Ca3Fe2O5Br2 (I4/mmm)

This crystal was derived from Ca3Fe2O5Cl2 (I4/mmm) by replacing Cl by Br.

The geometry is from r2SCAN (VASP, 520 eV cutoff) under symmetry constraints. Values from PBEsol (VASP) and the machine-learned potential MACE-MPA-0 follow a separate relaxation.

Computing times, on virtual CPUs of a shared AMD EPYC server
Method | k-points | One run
r2SCAN (VASP) | 8×8×8 | not given
PBEsol (VASP) | 8×8×8 | not given
HSE06 (VASP) | 4×4×4 | not given
MACE-MPA-0 | n/a | under 1 s on 1 CPU
PBEsol+DMFT (w2dynamics) | 10×10×10 | 13 min on 8 CPUs
One run is the wall time to compute the 12-atom cell from scratch, at fixed geometry with those k-points, plus any analysis of its bands, orbitals and charges, which differs between methods. DMFT's k-points and times are for primitive cells, which can have fewer atoms, and one run covers its bands and all the iterations of its loop.

A machine-learned potential finds that this structure, once disturbed, distorts and gains at least 15 meV per atom. r2SCAN tends to overstate a metal's moments. r2SCAN often misses the gap of magnetic compounds like this one. The formation energy's elemental references include the Br2 molecule. The spins were started parallel, and another order may lie lower.

The crystal is tetragonal (I4/mmm). Its primitive cell in POSCAR format:
Ca3Fe2O5Br2
1.0
0 -3.8661 0
-3.8661 0 0
1.933 -1.933 -12.8475
O Br Ca Fe
5 2 3 2
Direct
0.5 0.5 0
0.5829 0.9171 0.8341
0.4171 0.0829 0.1659
0.0829 0.4171 0.8341
0.9171 0.5829 0.1659
0.307 0.693 0.3861
0.693 0.307 0.6139
0 0 0
0.1384 0.8616 0.7231
0.8616 0.1384 0.2769
0.4258 0.5742 0.1483
0.5742 0.4258 0.8517

At 0 K, MACE-MPA-0 finds it unstable, with imaginary vibration at the zone centre (down to 105i cm⁻¹).

Formation energy (eV/atom): r2SCAN gives −2.371
Spin moment per atom (μB): r2SCAN gives 0.78, PBEsol gives 0.54
Volume per atom (Å³): r2SCAN gives 16.00, MACE-MPA-0 gives 16.49
Bulk modulus (GPa): MACE-MPA-0 gives 46

It has no band gap in r2SCAN, and the states at the Fermi level are mainly Fe d. Dynamical mean-field theory (PBEsol+DMFT in w2dynamics; U = 7.2 eV and J = 0.82 eV on Fe d; a static U of 3 eV on Br p and 8 eV on O p) describes the paramagnet at 600 K. Such results depend on U and J, and a gap is typically 0.6 eV off. The paramagnet is an insulator, whose states are 42% Fe d just below the gap and 94% just above. It has a gap of about 2.0 eV and unscreened d moments of up to 4.6 μB.